Trigonal Mg2HgS2Se from first principles

This crystal was built from Cd2HgS2Se (P3m1; itself made from CdS by substitution) by replacing Cd by Mg.

VASP relaxed the cell in PBEsol, with PBE PAW potentials (Mg, S, Se, Hg), a 450 eV cutoff, Gaussian smearing of 0.02 eV. That geometry also served for the hybrid HSE03 (VASP). A copy was also relaxed with the machine-learned potential MACE-MPA-0 and TPSS (VASP).

Computing times, on virtual CPUs of a shared server
Method | k-points | One run
PBEsol (VASP) | 7×7×3 | 42 s on 1 CPU
TPSS (VASP) | 7×7×3 | 3.5 min on 2 CPUs
HSE03 (VASP) | 4×4×1 | 75 s on 1 CPU
MACE-MPA-0 | n/a | under 1 s on 1 CPU
One run is the wall time to compute the 6-atom cell from scratch, at fixed geometry with those k-points, plus any analysis of its bands, orbitals and charges, which differs between methods.

Spin-orbit coupling is left out of the properties listed below, though the crystal holds Hg. The formation energy's elemental references include the S8 molecule.

The crystal is trigonal, P3m1 (No. 156), with a = 4.120 Å, c = 10.050 Å. Its sites are S 1a (0, 0, 0.2452), 1b (1/3, 2/3, 0.9333); Se 1c (2/3, 1/3, 0.5730); Mg 1a (0, 0, 0.0007), 1c (2/3, 1/3, 0.3164); Hg 1b (1/3, 2/3, 0.6814). Hg has 1 S at 2.53 and 3 Se at 2.62 Å.

Band gap (eV): PBEsol gives 0.64, HSE03 gives 1.42, TPSS gives 0.79
Formation energy (eV/atom): PBEsol gives −0.963, MACE-MPA-0 gives −0.964
Volume per atom (Å³): PBEsol gives 24.62, MACE-MPA-0 gives 25.76, TPSS gives 25.42
Bulk modulus (GPa): PBEsol gives 54, MACE-MPA-0 gives 49
Harmonic-mean electron mass (m_e): PBEsol gives 0.105, TPSS gives 0.131
Harmonic-mean hole mass (m_e): PBEsol gives 0.24, TPSS gives 0.30
Shear modulus (GPa): PBEsol gives 16, MACE-MPA-0 gives 14

In PBEsol the gap is direct; the valence edge is mainly Se p.

At 0 K, PBEsol finds no imaginary vibration at the zone centre.